Crystal record: NiSiBr6 (P4/mmm)

This crystal was derived from MgSiF6 (P4/mmm; itself made from AlF3 by substitution) by replacing Mg by Ni, then replacing F by Br.

VASP relaxed the cell in rev-vdW-DF2, with PBE PAW potentials (Si, Ni, Br), a 520 eV cutoff, Gaussian smearing of 0.1 eV. That geometry also served for LDA+U (GPAW; U = 6.2 eV on Ni 3d).

Computing times, on virtual CPUs of a shared server
Method | k-points | One run
rev-vdW-DF2 (VASP) | 7×7×3 | not given
LDA+U (GPAW) | 7×7×3 | 3 min on 4 CPUs
One run is the wall time to compute the 8-atom cell from scratch, at fixed geometry with those k-points, plus any analysis of its bands, orbitals and charges, which differs between methods.

A machine-learned potential finds that this structure, once disturbed, distorts and gains at least 368 meV per atom. The density of states is a broadened average over interpolated bands, and can be 20% or more from the value at the Fermi level itself. rev-vdW-DF2 often misses the gap of magnetic compounds like this one. The spins were started parallel, and another order may lie lower.

The crystal is tetragonal (P4/mmm). Its primitive cell in POSCAR format:
NiSiBr6
1.0
4.9774 0 0
0 4.9774 0
0 0 9.9293
Br Ni Si
6 1 1
Direct
0 0.5 0
0.5 0 0
0 0 0.2561
0 0.5 0.5
0.5 0 0.5
0 0 0.7439
0 0 0
0 0 0.5

Property | rev-vdW-DF2 | LDA+U
Spin moment per atom (μB) | 0.04 | 0.21
Volume per atom (Å³) | 30.75 | n/a
Density of states at E_F (states/eV per atom) | 0.94 | 0.58

It has no band gap in rev-vdW-DF2, and the states at the Fermi level are mainly Br p and Ni d. With 9×9×4 k-points in place of 7×7×3, rev-vdW-DF2 gives a spin moment per atom of 0.07 μB. Local-orbital LDA in the program CP2K has no result, as it failed a test of convergence.